Triclinic PbCd5Te2S4 from first principles

This crystal was built from PbCd5Se6 (R3; itself made from CdSe by substitution) by replacing Se by S, then replacing 33.3% of the S by Te in an ordered pattern.

The geometry is from PBEsol (our DFT code, 420 eV cutoff). Single-point runs followed with the hybrid HSE06 (VASP).

Computing times, on virtual CPUs of a shared AMD EPYC server
Method | k-points | One run
PBEsol (our DFT code) | 4×4×4 | 1.8 min on 1 CPU
r2SCAN (our DFT code) | 4×4×4 | 58 s on 2 CPUs
PBE0 (VASP) | 2×2×2 | not given
HSE06 (VASP) | 2×2×2 | not given
One run is the wall time to compute the 12-atom cell from scratch, at fixed geometry with those k-points, plus any analysis of its bands, orbitals and charges, which differs between methods.

Spin-orbit coupling is left out of the properties listed below, though the crystal holds Pb and Te. The formation energy's elemental references include the S8 molecule.

Triclinic, P1 (No. 1), with a = 7.285 Å, b = 7.561 Å, c = 8.126 Å, α = 92.7°, β = 113.2°, γ = 118.7°
S (0.214, 0.916, 0.859), (0.944, 0.463, 0.395), (0.576, 0.652, 0.850), (0.598, 0.794, 0.365)
Te (0.262, 0.126, 0.384), (0.925, 0.297, 0.887)
Cd (0.986, 0.804, 0.507), (0.700, 0.163, 0.496), (0.353, 0.689, 0.006), (0.353, 0.534, 0.496), (0.986, 0.975, 0.996)
Pb (0.605, 0.339, 0.015)

At 0 K, PBEsol finds a vibration that is very soft or unstable, though r2SCAN in our DFT code finds no imaginary vibration at the zone centre.

Property | Method and value
Band gap (eV) | PBEsol gives 1.18, HSE06 gives 2.08
Formation energy (eV/atom) | PBEsol gives −0.484
Volume per atom (Å³) | PBEsol gives 28.74
Bulk modulus (GPa) | PBEsol gives 38

In PBEsol the gap is indirect; the valence edge is mainly S p. r2SCAN in our DFT code disagrees on the formation energy, giving −0.662 eV/atom. PBE0 typically makes a semiconductor's gap 0.5 eV too wide. The hybrid PBE0 in the program VASP disagrees on the band gap, giving 2.72 eV.